Relaxed structures: Sc3BPb

In Sc3BPb, every Pb atom was replaced by In, Sn or Tl. Each began in the structure of Sc3BPb, and the atoms and the lattice relaxed within its symmetry.

Sc3BPb (Pm-3m), relaxed in PBE (VASP):
{"group": "Pm-3m", "cell": {"a": 4.686}, "sites": [["B", "1b", 0.5, 0.5, 0.5], ["Pb", "1a", 0, 0, 0], ["Sc", "3c", 0, 0.5, 0.5]]}

Sc3BPb (Pm-3m), relaxed in MS2 (VASP):
{"group": "Pm-3m", "cell": {"a": 4.681}, "sites": [["B", "1b", 0.5, 0.5, 0.5], ["Pb", "1a", 0, 0, 0], ["Sc", "3c", 0, 0.5, 0.5]]}

Sc3BIn (Pm-3m), relaxed in PBE (VASP):
{"group": "Pm-3m", "cell": {"a": 4.691}, "sites": [["B", "1b", 0.5, 0.5, 0.5], ["In", "1a", 0, 0, 0], ["Sc", "3c", 0, 0.5, 0.5]]}

Sc3BIn (Pm-3m), relaxed in MS2 (VASP):
{"group": "Pm-3m", "cell": {"a": 4.684}, "sites": [["B", "1b", 0.5, 0.5, 0.5], ["In", "1a", 0, 0, 0], ["Sc", "3c", 0, 0.5, 0.5]]}

Sc3BSn (Pm-3m), relaxed in PBE (VASP):
{"group": "Pm-3m", "cell": {"a": 4.656}, "sites": [["B", "1b", 0.5, 0.5, 0.5], ["Sc", "3c", 0, 0.5, 0.5], ["Sn", "1a", 0, 0, 0]]}

Sc3BSn (Pm-3m), relaxed in MS2 (VASP):
{"group": "Pm-3m", "cell": {"a": 4.654}, "sites": [["B", "1b", 0.5, 0.5, 0.5], ["Sc", "3c", 0, 0.5, 0.5], ["Sn", "1a", 0, 0, 0]]}

Sc3BTl (Pm-3m), relaxed in PBE (VASP):
{"group": "Pm-3m", "cell": {"a": 4.691}, "sites": [["B", "1b", 0.5, 0.5, 0.5], ["Sc", "3c", 0, 0.5, 0.5], ["Tl", "1a", 0, 0, 0]]}

Sc3BTl (Pm-3m), relaxed in MS2 (VASP):
{"group": "Pm-3m", "cell": {"a": 4.681}, "sites": [["B", "1b", 0.5, 0.5, 0.5], ["Sc", "3c", 0, 0.5, 0.5], ["Tl", "1a", 0, 0, 0]]}

Sc3BSn (Pm-3m), held on the lattice of Sc3BPb, relaxed in PBE (VASP):
{"group": "Pm-3m", "cell": {"a": 4.686}, "sites": [["B", "1b", 0.5, 0.5, 0.5], ["Sc", "3c", 0, 0.5, 0.5], ["Sn", "1a", 0, 0, 0]]}

Sc3BSn (Pm-3m), held on the lattice of Sc3BPb, relaxed in MS2 (VASP):
{"group": "Pm-3m", "cell": {"a": 4.681}, "sites": [["B", "1b", 0.5, 0.5, 0.5], ["Sc", "3c", 0, 0.5, 0.5], ["Sn", "1a", 0, 0, 0]]}
